Computed properties of ScCrInC (P-6m2)

ScCrInC was built from ScNbInC (P-6m2; itself made from Hf2InC by substitution) by replacing Nb by Cr.

The geometry is from PBEsol (GPAW, 550 eV cutoff) under symmetry constraints. Single-point runs followed with r2SCAN (VASP). Values from the machine-learned potential PET-OMat-S follow a separate relaxation.

Computing times, on virtual CPUs of a shared server
Method | k-points | One run
PBEsol (GPAW) | 14×14×3 | 2.1 min on 8 CPUs
r2SCAN (VASP) | 14×14×3 | not given
PET-OMat-S | n/a | under 1 s on 1 CPU
One run is the wall time to compute the 8-atom cell from scratch, at fixed geometry with those k-points, plus any analysis of its bands, orbitals and charges, which differs between methods.

The formation energy's elemental references include diamond-cubic C. The spins were started parallel, and another order may lie lower.

The crystal is hexagonal (P-6m2). Its primitive cell in JSON:
{"lattice_angstrom": [[3.1106, 0.0, 0.0], [-1.5553, 2.6938, 0.0], [0.0, 0.0, 14.0583]], "species": ["C", "C", "Sc", "Sc", "Cr", "Cr", "In", "In"], "fractional": [[0.0, 0.0, 0.2777], [0.0, 0.0, 0.7223], [0.3333, 0.6667, 0.8166], [0.3333, 0.6667, 0.1834], [0.6667, 0.3333, 0.3408], [0.6667, 0.3333, 0.6592], [0.6667, 0.3333, 0.0], [0.3333, 0.6667, 0.5]]}

At 0 K, PET-OMat-S finds no imaginary vibration in a supercell of 32 atoms.

Method | Formation energy (eV/atom) | Spin moment per atom (μB) | Volume per atom (Å³) | Bulk modulus (GPa)
PBEsol | −0.305 | 0.33 | 14.73 | n/a
PET-OMat-S | −0.277 | n/a | 15.35 | 94
r2SCAN | n/a | 0.54 | n/a | n/a

It has no band gap in PBEsol, and the states at the Fermi level are mainly Cr d.